Relaxed structures: Ru2Al3

In Ru2Al3, one Al atom in 15 (next to 6 Al and 8 Ru) was replaced by Ti, Cr or Mo. All runs used one cell of 25 atoms, in which the atoms and the lattice relaxed.

Ru2Al3 (I4/mmm), relaxed in PBEsol:
{"group": "I4/mmm", "cell": {"a": 3.073, "c": 14.257}, "sites": [["Al", "2a", 0, 0, 0], ["Al", "4e", 0, 0, 0.1937], ["Ru", "4e", 0, 0, 0.3945]]}

Ti substituting for Al (next to 6 Al and 8 Ru) in Ru2Al3 (I4/mmm), 1 in 15, relaxed in PBEsol:
{"group": "I4/m", "cell": {"a": 6.872, "c": 14.339}, "sites": [["Al", "4e", 0, 0, 0.1946], ["Al", "8h", 0.1021, 0.6995, 0.5], ["Al", "16i", 0.1015, 0.6997, 0.306], ["Ru", "4e", 0, 0, 0.394], ["Ru", "16i", 0.1004, 0.6985, 0.1058], ["Ti", "2a", 0, 0, 0]]}

Cr substituting for Al (next to 6 Al and 8 Ru) in Ru2Al3 (I4/mmm), 1 in 15, spin-polarized, relaxed in PBEsol:
{"group": "I4/m", "cell": {"a": 6.857, "c": 14.281}, "sites": [["Al", "4e", 0, 0, 0.1928], ["Al", "8h", 0.1019, 0.6993, 0.5], ["Al", "16i", 0.101, 0.6997, 0.3061], ["Cr", "2a", 0, 0, 0], ["Ru", "4e", 0, 0, 0.3939], ["Ru", "16i", 0.0995, 0.7008, 0.1049]]}

Mo substituting for Al (next to 6 Al and 8 Ru) in Ru2Al3 (I4/mmm), 1 in 15, relaxed in PBEsol:
{"group": "I4/m", "cell": {"a": 6.87, "c": 14.373}, "sites": [["Al", "4e", 0, 0, 0.1966], ["Al", "8h", 0.0989, 0.7014, 0.5], ["Al", "16i", 0.1012, 0.6989, 0.306], ["Mo", "2a", 0, 0, 0], ["Ru", "4e", 0, 0, 0.3927], ["Ru", "16i", 0.0991, 0.7013, 0.1055]]}
